Relaxed structures: CuSbS2

In CuSbS2, one Cu atom in 8 was replaced by Cr, Ru or W. All runs used one cell of 32 atoms, in which the atoms and the lattice relaxed.

Cr substituting for Cu in CuSbS2 (Pnma), 1 in 8, spin-polarized, relaxed in r2SCAN:
32
Lattice="-6.1106 -3.8024 -0.0132 6.1106 -3.8024 0.0132 0.0302 -3.8024 14.6149" pbc="T T T"
Sb 1.649 -6.654 0.983
Sb 1.653 -2.852 0.993
S -0.748 -6.654 1.461
S -0.736 -2.852 1.479
Cu -1.509 -4.754 2.537
S 2.319 -4.759 2.613
Cu 4.602 -4.752 2.55
S -3.792 -4.747 2.599
S -0.739 -4.753 4.687
S 5.372 -4.753 4.7
Cu 1.546 -4.762 4.771
Cu -4.564 -4.744 4.758
S -3.808 -6.654 5.806
S 2.302 -6.654 5.866
Sb -1.413 -6.654 6.313
Sb -1.401 -2.852 6.317
Sb 1.4 -8.567 8.25
Sb 1.4 -4.741 8.25
S -2.304 -4.825 8.68
S 3.807 -4.681 8.693
Cr 4.593 -6.654 9.824
S -5.238 -6.654 9.921
Cu -1.513 -6.654 9.876
S 0.779 -6.654 9.899
S -2.272 -6.654 12.029
Cu -4.558 -6.654 12.122
Cu 1.517 -6.654 12.073
S 3.803 -6.654 12.094
S 0.775 -8.55 13.162
S 0.775 -4.759 13.162
Sb -1.608 -8.54 13.686
Sb -1.608 -4.768 13.686

Cr substituting for Cu in CuSbS2 (Pnma), 1 in 8, spin-polarized, relaxed in PBEsol:
32
Lattice="-6.0396 -3.7769 -0.0182 6.0396 -3.7769 0.0182 0.0428 -3.7769 14.1301" pbc="T T T"
Sb 1.696 -6.61 0.857
Sb 1.685 -2.833 0.851
S -0.735 -6.61 1.363
S -0.746 -2.833 1.359
Cu -1.487 -4.724 2.417
Cu 4.553 -4.719 2.436
S -3.742 -4.719 2.507
S 2.298 -4.723 2.525
S -0.723 -4.725 4.537
Cu -4.509 -4.709 4.637
S 5.316 -4.718 4.555
Cu 1.531 -4.733 4.655
S -3.778 -6.61 5.674
S 2.268 -6.61 5.755
Sb -1.337 -6.61 6.193
Sb -1.325 -2.833 6.245
Sb 1.304 -8.505 7.881
Sb 1.304 -4.714 7.881
S -2.273 -4.798 8.374
S 3.767 -4.644 8.392
Cr 4.538 -6.61 9.393
Cu -1.491 -6.61 9.535
S -5.22 -6.61 9.595
S 0.763 -6.61 9.566
S -2.24 -6.61 11.649
S 3.813 -6.61 11.63
Cu -4.495 -6.61 11.746
Cu 1.555 -6.61 11.687
S 0.809 -8.482 12.776
S 0.809 -4.737 12.776
Sb -1.611 -8.496 13.318
Sb -1.611 -4.723 13.318

Ru substituting for Cu in CuSbS2 (Pnma), 1 in 8, spin-polarized, relaxed in r2SCAN:
32
Lattice="-6.1431 -3.8355 -0.0718 6.1431 -3.8355 0.0718 0.1671 -3.8355 14.1273" pbc="T T T"
Sb 1.674 -2.877 0.929
Sb 1.714 -6.712 1.044
S -0.752 -2.877 1.339
S -0.663 -6.712 1.555
S -3.768 -4.814 2.518
Cu -1.471 -4.763 2.486
S 2.375 -4.775 2.59
Cu 4.672 -4.825 2.558
Cu -4.622 -4.79 4.626
S -0.757 -4.757 4.669
Cu 1.521 -4.799 4.698
S 5.386 -4.832 4.741
S -3.889 -6.712 5.673
S 2.314 -6.712 5.75
Sb -1.423 -2.877 6.204
Sb -1.531 -6.712 6.406
Sb 1.282 -8.656 7.96
Sb 1.282 -4.769 7.96
S -2.375 -4.865 8.437
S 3.768 -4.724 8.508
Ru 4.926 -6.712 8.968
Cu -1.544 -6.712 9.526
S -5.119 -6.712 9.582
S 0.757 -6.712 9.579
S 4.155 -6.712 11.23
Cu 1.89 -6.712 11.546
Cu -4.387 -6.712 11.742
S -2.122 -6.712 11.696
S 1.044 -8.57 12.697
S 1.044 -4.855 12.697
Sb -1.355 -8.736 13.061
Sb -1.355 -4.688 13.061

Ru substituting for Cu in CuSbS2 (Pnma), 1 in 8, spin-polarized, relaxed in PBEsol (doubtful):
32
Lattice="-6.0661 -3.7964 -0.0789 6.0661 -3.7964 0.0789 0.1847 -3.7964 13.8422" pbc="T T T"
Sb 1.703 -2.847 0.81
Sb 1.763 -6.644 0.935
S -0.773 -2.847 1.224
S -0.647 -6.644 1.454
S -3.718 -4.771 2.447
Cu 4.611 -4.777 2.445
Cu -1.455 -4.714 2.366
S 2.348 -4.72 2.526
Cu -4.563 -4.751 4.533
S -0.742 -4.73 4.521
S 5.324 -4.761 4.599
Cu 1.504 -4.74 4.612
S -3.853 -6.644 5.59
S 2.257 -6.644 5.655
Sb -1.373 -2.847 6.039
Sb -1.459 -6.644 6.363
Sb 1.223 -8.568 7.753
Sb 1.223 -4.72 7.753
S -2.291 -4.827 8.287
S 3.775 -4.664 8.366
Ru 4.886 -6.644 8.763
S -5.054 -6.644 9.398
Cu -1.481 -6.644 9.387
S 0.779 -6.644 9.419
S 4.135 -6.644 11.009
Cu 1.897 -6.644 11.367
Cu -4.34 -6.644 11.526
S -2.099 -6.644 11.509
S 1.059 -8.482 12.503
S 1.059 -4.805 12.503
Sb -1.372 -8.665 12.906
Sb -1.372 -4.622 12.906

W substituting for Cu in CuSbS2 (Pnma), 1 in 8, spin-polarized, relaxed in r2SCAN:
32
Lattice="-6.1879 -3.8063 -0.092 6.1879 -3.8063 0.092 0.2148 -3.8063 14.2313" pbc="T T T"
Sb 1.687 -2.855 0.915
Sb 1.738 -6.661 1.091
S -0.762 -2.855 1.306
S -0.651 -6.661 1.553
S -3.797 -4.795 2.528
Cu -1.498 -4.722 2.486
Cu 4.69 -4.793 2.578
S 2.391 -4.721 2.62
Cu -4.66 -4.789 4.648
S 5.436 -4.785 4.749
S -0.752 -4.731 4.657
Cu 1.528 -4.727 4.74
S -3.863 -6.661 5.731
S 2.297 -6.661 5.726
Sb -1.494 -2.855 6.085
Sb -1.523 -6.661 6.536
Sb 1.139 -8.673 7.975
Sb 1.139 -4.649 7.975
S -2.26 -4.863 8.545
S 3.928 -4.653 8.637
W 5.079 -6.661 8.957
S 0.84 -6.661 9.606
S -5.08 -6.661 9.716
Cu -1.415 -6.661 9.726
S 4.244 -6.661 11.301
Cu 1.954 -6.661 11.593
S -2.109 -6.661 11.837
Cu -4.379 -6.661 11.898
S 1.095 -8.475 12.801
S 1.095 -4.847 12.801
Sb -1.301 -8.67 13.193
Sb -1.301 -4.652 13.193

W substituting for Cu in CuSbS2 (Pnma), 1 in 8, spin-polarized, relaxed in PBEsol:
32
Lattice="-6.1117 -3.7691 -0.1025 6.1117 -3.7691 0.1025 0.2404 -3.7691 13.9442" pbc="T T T"
Sb 1.725 -2.827 0.811
Sb 1.807 -6.596 0.981
S -0.766 -2.827 1.214
S -0.63 -6.596 1.445
Cu -1.477 -4.684 2.354
S -3.74 -4.743 2.467
Cu 4.635 -4.739 2.457
S 2.372 -4.68 2.569
S -0.733 -4.702 4.506
Cu -4.598 -4.734 4.554
S 5.379 -4.721 4.608
Cu 1.513 -4.689 4.656
S -3.82 -6.596 5.618
S 2.25 -6.596 5.682
Sb -1.428 -2.827 5.988
Sb -1.422 -6.596 6.366
Sb 1.152 -8.567 7.78
Sb 1.152 -4.624 7.78
S -2.245 -4.804 8.335
S 3.867 -4.618 8.438
W 5.011 -6.596 8.864
S 0.854 -6.596 9.448
Cu -1.389 -6.596 9.48
S -5.017 -6.596 9.558
S 4.177 -6.596 11.086
Cu 1.924 -6.596 11.436
S -2.039 -6.596 11.603
Cu -4.284 -6.596 11.689
S 1.124 -8.4 12.624
S 1.124 -4.792 12.624
Sb -1.316 -8.599 13.041
Sb -1.316 -4.593 13.041
